Computed properties of VCr2W3Pt6 (C2/m)

VCr2W3Pt6 was derived from VWPt2 (Cmmm) by replacing 66.7% of the V by Cr in an ordered pattern.

Method
Structure relaxed by PBEsol in a DFT program. Relaxed separately: the machine-learned potential PET-OMat-S.

Computing times, on virtual CPUs of a shared Intel Xeon server
Method | k-points | One run
PBEsol | 6×6×6 | 2.7 min on 2 CPUs
PET-OMat-S | n/a | under 1 s on 1 CPU
PBEsol+DMFT (w2dynamics) | 6×6×6 | not given
One run is the wall time to compute the 12-atom cell from scratch, at fixed geometry with those k-points, plus any analysis of its bands, orbitals and charges, which differs between methods. DMFT's k-points and times are for primitive cells, which can have fewer atoms, and one run covers its bands and all the iterations of its loop.

The density of states is a broadened average over interpolated bands, and can be 20% or more from the value at the Fermi level itself. Bulk VCr2W3Pt6 was computed with parallel spins. At its relaxed geometry under PBEsol, the lower of two antiparallel starts ends within 15 meV per magnetic atom, so the true order is left open.

Structure
The crystal is monoclinic (C2/m). Its primitive cell in fractional coordinates:
a, b, c = 5.504, 5.504, 6.004 Å; α, β, γ = 102.35°, 102.35°, 92.71°
Cr 0.0074 0.0074 0.0095
Cr 0.6593 0.6593 0.6571
V 0.3333 0.3333 0.3333
W 0.1663 0.1663 0.6678
W 0.5004 0.5004 0.9989
W 0.8333 0.8333 0.3333
Pt 0.0004 0.5003 0.0005
Pt 0.3333 0.8333 0.3333
Pt 0.6663 0.1663 0.6662
Pt 0.5003 0.0004 0.0005
Pt 0.8333 0.3333 0.3333
Pt 0.1663 0.6663 0.6662

Properties
Property | PBEsol | PET-OMat-S
Formation energy (eV/atom) | −0.249 | −0.234
Spin moment per atom (μB) | 0.27 | n/a
Volume per atom (Å³) | 14.39 | 14.91
Bulk modulus (GPa) | 275 | 216
Density of states within 0.4 eV of E_F (states/eV per atom) | 0.83 | n/a
Shear modulus (GPa) | 155 | 126
Debye temperature from elasticity (K) | 399 | 361

It has no band gap in PBEsol, and the states at the Fermi level are mainly Cr d, Pt d and W d. Dynamical mean-field theory (PBEsol+DMFT in w2dynamics; U = 4.5 eV and J = 0.7 eV on Cr d; U = 4.9 eV and J = 0.64 eV on V d) describes the paramagnet at 600 K. Such results depend on U and J. The paramagnet is a metal whose quasiparticles are damped, so its mass enhancement is rough. It has a mass enhancement of 2.4 and unscreened d moments of up to 1.9 μB.

Stability
At 0 K, PBEsol finds no imaginary vibration at the zone centre.